Monoclinic Pb2Cd2STe3 from first principles

The starting structure is that of CdTe (Fm-3m), with 1/4 of the Te replaced by S and 1/2 of the Cd replaced by Pb in one ordered arrangement.

Method
The geometry is from r2SCAN (VASP, 500 eV cutoff) under symmetry constraints. Single-point runs followed with SOGGA (VASP). Values from PBEsol (GPAW) and the machine-learned potential MACE-MPA-0 follow a separate relaxation.

Computing times, on virtual CPUs of a shared AMD EPYC server
Method | k-points | One run
r2SCAN (VASP) | 9×9×5 | not given
r2SCAN (GPAW) | 9×9×5 | 16 min on 8 CPUs
PBEsol (GPAW) | 9×9×5 | 4.5 min on 8 CPUs
SOGGA (VASP) | 9×9×5 | not given
HSE06 (VASP) | 5×5×3 | not given
MACE-MPA-0 | n/a | under 1 s on 1 CPU
One run is the wall time to compute the 8-atom cell from scratch, at fixed geometry with those k-points, plus any analysis of its bands, orbitals and charges, which differs between methods.

A machine-learned potential finds that this structure, once disturbed, distorts and gains at least 42 meV per atom. The formation energy's elemental references include the S8 molecule. SOGGA is a GGA for solids, which keeps the gradient expansion to second order. The density of states is a broadened average over interpolated bands, and can be 20% or more from the value at the Fermi level itself.

Structure
The crystal is monoclinic (C2/m). Its primitive cell in POSCAR format:
Pb2Cd2STe3
1.0
7.2223 -2.2008 -0.0942
7.2223 2.2008 -0.0942
-1.4096 0 7.4053
S Cd Te Pb
1 2 3 2
Direct
0.5 0.5 0.5
0.8886 0.8886 0.6085
0.1114 0.1114 0.3915
0 0 0
0.7404 0.7404 0.2737
0.2596 0.2596 0.7263
0.372 0.372 0.1442
0.628 0.628 0.8558

Properties
Property | Method and value
Formation energy (eV/atom) | r2SCAN gives −0.458, PBEsol gives −0.320, MACE-MPA-0 gives −0.359
Volume per atom (Å³) | r2SCAN gives 29.35, PBEsol gives 27.90, MACE-MPA-0 gives 30.00
Density of states at E_F (states/eV per atom) | r2SCAN gives 0.02, PBEsol gives 0.10, SOGGA gives 0.09

It has no band gap in r2SCAN.

Stability
At 0 K, MACE-MPA-0 finds it unstable, with imaginary vibration at the zone centre (down to 80i cm⁻¹).